Relaxed structures: MgS

In MgS, one S atom in 24 (site 4 of 4) was replaced by N, P or Br. All runs used one cell of 48 atoms, in which the atoms and the lattice relaxed.

N substituting for S (site 4 of 4) in MgS (P63mc), 1 in 24, spin-polarized, relaxed in PBEsol:
{"group": "P31m", "cell": {"a": 6.907, "c": 25.658}, "sites": [["Mg", "1a", 0, 0, 0.2644], ["Mg", "1a", 0, 0, 0.6204], ["Mg", "1a", 0, 0, 0.8756], ["Mg", "2b", "1/3", "2/3", 0.2543], ["Mg", "2b", "1/3", "2/3", 0.6217], ["Mg", "2b", "1/3", "2/3", 0.8749], ["Mg", "3c", 0, 0.3341, 0.0025], ["Mg", "3c", 0, 0.3372, 0.494], ["Mg", "3c", 0, 0.6675, 0.7486], ["Mg", "3c", 0, 0.6706, 0.1298], ["Mg", "3c", 0, 0.7066, 0.3664], ["N", "1a", 0, 0, 0.3458], ["S", "1a", 0, 0, 0.7163], ["S", "1a", 0, 0, 0.9712], ["S", "2b", "1/3", "2/3", 0.3475], ["S", "2b", "1/3", "2/3", 0.7173], ["S", "2b", "1/3", "2/3", 0.9705], ["S", "3c", 0, 0.3349, 0.5898], ["S", "3c", 0, 0.3362, 0.098], ["S", "3c", 0, 0.6673, 0.844], ["S", "3c", 0, 0.6729, 0.4633], ["S", "3c", 0, 0.6743, 0.2253]]}

P substituting for S (site 4 of 4) in MgS (P63mc), 1 in 24, spin-polarized, relaxed in PBEsol:
{"group": "P31m", "cell": {"a": 6.925, "c": 26.218}, "sites": [["Mg", "1a", 0, 0, 0.1257], ["Mg", "1a", 0, 0, 0.3734], ["Mg", "1a", 0, 0, 0.7548], ["Mg", "2b", "1/3", "2/3", 0.1255], ["Mg", "2b", "1/3", "2/3", 0.3738], ["Mg", "2b", "1/3", "2/3", 0.7507], ["Mg", "3c", 0, 0.3336, 0.2492], ["Mg", "3c", 0, 0.3353, 0.8767], ["Mg", "3c", 0, 0.3376, 0.6224], ["Mg", "3c", 0, 0.667, 0.0011], ["Mg", "3c", 0, 0.668, 0.4981], ["P", "1a", 0, 0, 0.6598], ["S", "1a", 0, 0, 0.0324], ["S", "1a", 0, 0, 0.2801], ["S", "2b", "1/3", "2/3", 0.0321], ["S", "2b", "1/3", "2/3", 0.2804], ["S", "2b", "1/3", "2/3", 0.6562], ["S", "3c", 0, 0.3336, 0.1561], ["S", "3c", 0, 0.3351, 0.5291], ["S", "3c", 0, 0.3376, 0.7833], ["S", "3c", 0, 0.6671, 0.4047], ["S", "3c", 0, 0.6682, 0.9078]]}

Br substituting for S (site 4 of 4) in MgS (P63mc), 1 in 24, relaxed in PBEsol:
{"group": "P31m", "cell": {"a": 6.964, "c": 26.219}, "sites": [["Br", "1a", 0, 0, 0.657], ["Mg", "1a", 0, 0, 0.1262], ["Mg", "1a", 0, 0, 0.3725], ["Mg", "1a", 0, 0, 0.7614], ["Mg", "2b", "1/3", "2/3", 0.126], ["Mg", "2b", "1/3", "2/3", 0.3727], ["Mg", "2b", "1/3", "2/3", 0.7528], ["Mg", "3c", 0, 0.333, 0.0024], ["Mg", "3c", 0, 0.3338, 0.4963], ["Mg", "3c", 0, 0.6337, 0.6198], ["Mg", "3c", 0, 0.6646, 0.8788], ["Mg", "3c", 0, 0.6665, 0.2489], ["S", "1a", 0, 0, 0.0326], ["S", "1a", 0, 0, 0.2791], ["S", "2b", "1/3", "2/3", 0.0323], ["S", "2b", "1/3", "2/3", 0.2793], ["S", "2b", "1/3", "2/3", 0.6581], ["S", "3c", 0, 0.3319, 0.9085], ["S", "3c", 0, 0.3331, 0.4032], ["S", "3c", 0, 0.6633, 0.7842], ["S", "3c", 0, 0.6665, 0.1557], ["S", "3c", 0, 0.6669, 0.5281]]}
